Relaxed structures: GaAl5As5Sb

In GaAl5As5Sb, every As atom was replaced by N or P. Each began in the structure of GaAl5As5Sb, and the atoms and the lattice relaxed within its symmetry.

GaAl5As5Sb (P3m1), relaxed in PBEsol (our DFT code):
{"group": "P3m1", "cell": {"a": 4.067, "c": 19.941}, "sites": [["Al", "1a", 0, 0, 0.0054], ["Al", "1a", 0, 0, 0.4947], ["Al", "1b", "1/3", "2/3", 0.1686], ["Al", "1c", "2/3", "1/3", 0.3317], ["Al", "1c", "2/3", "1/3", 0.8426], ["As", "1a", 0, 0, 0.1287], ["As", "1a", 0, 0, 0.618], ["As", "1b", "1/3", "2/3", 0.2919], ["As", "1c", "2/3", "1/3", 0.4551], ["As", "1c", "2/3", "1/3", 0.9658], ["Ga", "1b", "1/3", "2/3", 0.6579], ["Sb", "1b", "1/3", "2/3", 0.7898]]}

GaAl5As5Sb (P3m1), relaxed in mBEEF (VASP):
{"group": "P3m1", "cell": {"a": 4.069, "c": 19.949}, "sites": [["Al", "1a", 0, 0, 0.0055], ["Al", "1a", 0, 0, 0.4945], ["Al", "1b", "1/3", "2/3", 0.1687], ["Al", "1c", "2/3", "1/3", 0.3316], ["Al", "1c", "2/3", "1/3", 0.8427], ["As", "1a", 0, 0, 0.1288], ["As", "1a", 0, 0, 0.6175], ["As", "1b", "1/3", "2/3", 0.2919], ["As", "1c", "2/3", "1/3", 0.4548], ["As", "1c", "2/3", "1/3", 0.9658], ["Ga", "1b", "1/3", "2/3", 0.6579], ["Sb", "1b", "1/3", "2/3", 0.7904]]}

GaAl5As5Sb (P3m1), relaxed in LDA (CP2K):
{"group": "P3m1", "cell": {"a": 4.036, "c": 19.779}, "sites": [["Al", "1a", 0, 0, 0.0051], ["Al", "1a", 0, 0, 0.4949], ["Al", "1b", "1/3", "2/3", 0.1685], ["Al", "1c", "2/3", "1/3", 0.3318], ["Al", "1c", "2/3", "1/3", 0.8421], ["As", "1a", 0, 0, 0.1286], ["As", "1a", 0, 0, 0.6181], ["As", "1b", "1/3", "2/3", 0.2919], ["As", "1c", "2/3", "1/3", 0.4552], ["As", "1c", "2/3", "1/3", 0.9654], ["Ga", "1b", "1/3", "2/3", 0.6582], ["Sb", "1b", "1/3", "2/3", 0.7902]]}

GaAl5N5Sb (P3m1), unstable to distortion according to a learned potential, relaxed in PBEsol (our DFT code):
{"group": "P3m1", "cell": {"a": 3.109, "c": 18.293}, "sites": [["Al", "1a", 0, 0, 0.0493], ["Al", "1a", 0, 0, 0.4629], ["Al", "1b", "1/3", "2/3", 0.1873], ["Al", "1c", "2/3", "1/3", 0.3252], ["Al", "1c", "2/3", "1/3", 0.9119], ["Ga", "1b", "1/3", "2/3", 0.6051], ["N", "1a", 0, 0, 0.1531], ["N", "1a", 0, 0, 0.5661], ["N", "1b", "1/3", "2/3", 0.291], ["N", "1c", "2/3", "1/3", 0.0163], ["N", "1c", "2/3", "1/3", 0.4289], ["Sb", "1b", "1/3", "2/3", 0.7529]]}

GaAl5N5Sb (P3m1), unstable to distortion according to a learned potential, relaxed in LDA (CP2K):
{"group": "P3m1", "cell": {"a": 3.082, "c": 18.359}, "sites": [["Al", "1a", 0, 0, 0.053], ["Al", "1a", 0, 0, 0.4608], ["Al", "1b", "1/3", "2/3", 0.1891], ["Al", "1c", "2/3", "1/3", 0.3251], ["Al", "1c", "2/3", "1/3", 0.9171], ["Ga", "1b", "1/3", "2/3", 0.6015], ["N", "1a", 0, 0, 0.1553], ["N", "1a", 0, 0, 0.5625], ["N", "1b", "1/3", "2/3", 0.2912], ["N", "1c", "2/3", "1/3", 0.0202], ["N", "1c", "2/3", "1/3", 0.4273], ["Sb", "1b", "1/3", "2/3", 0.747]]}

GaAl5P5Sb (P3m1), relaxed in mBEEF (VASP):
{"group": "P3m1", "cell": {"a": 3.946, "c": 19.331}, "sites": [["Al", "1a", 0, 0, 0.009], ["Al", "1a", 0, 0, 0.4915], ["Al", "1b", "1/3", "2/3", 0.1709], ["Al", "1c", "2/3", "1/3", 0.3317], ["Al", "1c", "2/3", "1/3", 0.847], ["Ga", "1b", "1/3", "2/3", 0.6502], ["P", "1a", 0, 0, 0.1318], ["P", "1a", 0, 0, 0.6129], ["P", "1b", "1/3", "2/3", 0.2932], ["P", "1c", "2/3", "1/3", 0.4537], ["P", "1c", "2/3", "1/3", 0.9698], ["Sb", "1b", "1/3", "2/3", 0.7882]]}

GaAl5P5Sb (P3m1), relaxed in LDA (CP2K):
{"group": "P3m1", "cell": {"a": 3.908, "c": 19.214}, "sites": [["Al", "1a", 0, 0, 0.0082], ["Al", "1a", 0, 0, 0.4921], ["Al", "1b", "1/3", "2/3", 0.1696], ["Al", "1c", "2/3", "1/3", 0.3309], ["Al", "1c", "2/3", "1/3", 0.8473], ["Ga", "1b", "1/3", "2/3", 0.6533], ["P", "1a", 0, 0, 0.1305], ["P", "1a", 0, 0, 0.6145], ["P", "1b", "1/3", "2/3", 0.292], ["P", "1c", "2/3", "1/3", 0.4535], ["P", "1c", "2/3", "1/3", 0.9692], ["Sb", "1b", "1/3", "2/3", 0.7889]]}

GaAl5P5Sb (P3m1), held on the lattice of GaAl5As5Sb, relaxed in r2SCAN (our DFT code):
{"group": "P3m1", "cell": {"a": 4.072, "c": 19.958}, "sites": [["Al", "1a", 0, 0, 0.0079], ["Al", "1a", 0, 0, 0.4924], ["Al", "1b", "1/3", "2/3", 0.1695], ["Al", "1c", "2/3", "1/3", 0.331], ["Al", "1c", "2/3", "1/3", 0.8467], ["Ga", "1b", "1/3", "2/3", 0.654], ["P", "1a", 0, 0, 0.1301], ["P", "1a", 0, 0, 0.6143], ["P", "1b", "1/3", "2/3", 0.2916], ["P", "1c", "2/3", "1/3", 0.4532], ["P", "1c", "2/3", "1/3", 0.9687], ["Sb", "1b", "1/3", "2/3", 0.7906]]}

GaAl5P5Sb (P3m1), held on the lattice of GaAl5As5Sb, relaxed in PBEsol (our DFT code):
{"group": "P3m1", "cell": {"a": 4.068, "c": 19.93}, "sites": [["Al", "1a", 0, 0, 0.0081], ["Al", "1a", 0, 0, 0.4923], ["Al", "1b", "1/3", "2/3", 0.1696], ["Al", "1c", "2/3", "1/3", 0.331], ["Al", "1c", "2/3", "1/3", 0.847], ["Ga", "1b", "1/3", "2/3", 0.6533], ["P", "1a", 0, 0, 0.1303], ["P", "1a", 0, 0, 0.6144], ["P", "1b", "1/3", "2/3", 0.2918], ["P", "1c", "2/3", "1/3", 0.4532], ["P", "1c", "2/3", "1/3", 0.969], ["Sb", "1b", "1/3", "2/3", 0.79]]}

GaAl5P5Sb (P3m1), held on the lattice of GaAl5As5Sb, relaxed in mBEEF (VASP):
{"group": "P3m1", "cell": {"a": 4.07, "c": 19.942}, "sites": [["Al", "1a", 0, 0, 0.0084], ["Al", "1a", 0, 0, 0.4918], ["Al", "1b", "1/3", "2/3", 0.1698], ["Al", "1c", "2/3", "1/3", 0.3309], ["Al", "1c", "2/3", "1/3", 0.8471], ["Ga", "1b", "1/3", "2/3", 0.6535], ["P", "1a", 0, 0, 0.1305], ["P", "1a", 0, 0, 0.6135], ["P", "1b", "1/3", "2/3", 0.2917], ["P", "1c", "2/3", "1/3", 0.4528], ["P", "1c", "2/3", "1/3", 0.9691], ["Sb", "1b", "1/3", "2/3", 0.7911]]}

GaAl5P5Sb (P3m1), held on the lattice of GaAl5As5Sb, relaxed in LDA (CP2K):
{"group": "P3m1", "cell": {"a": 4.037, "c": 19.77}, "sites": [["Al", "1a", 0, 0, 0.0078], ["Al", "1a", 0, 0, 0.4926], ["Al", "1b", "1/3", "2/3", 0.1695], ["Al", "1c", "2/3", "1/3", 0.3311], ["Al", "1c", "2/3", "1/3", 0.8463], ["Ga", "1b", "1/3", "2/3", 0.6538], ["P", "1a", 0, 0, 0.1301], ["P", "1a", 0, 0, 0.6147], ["P", "1b", "1/3", "2/3", 0.2918], ["P", "1c", "2/3", "1/3", 0.4534], ["P", "1c", "2/3", "1/3", 0.9685], ["Sb", "1b", "1/3", "2/3", 0.7904]]}
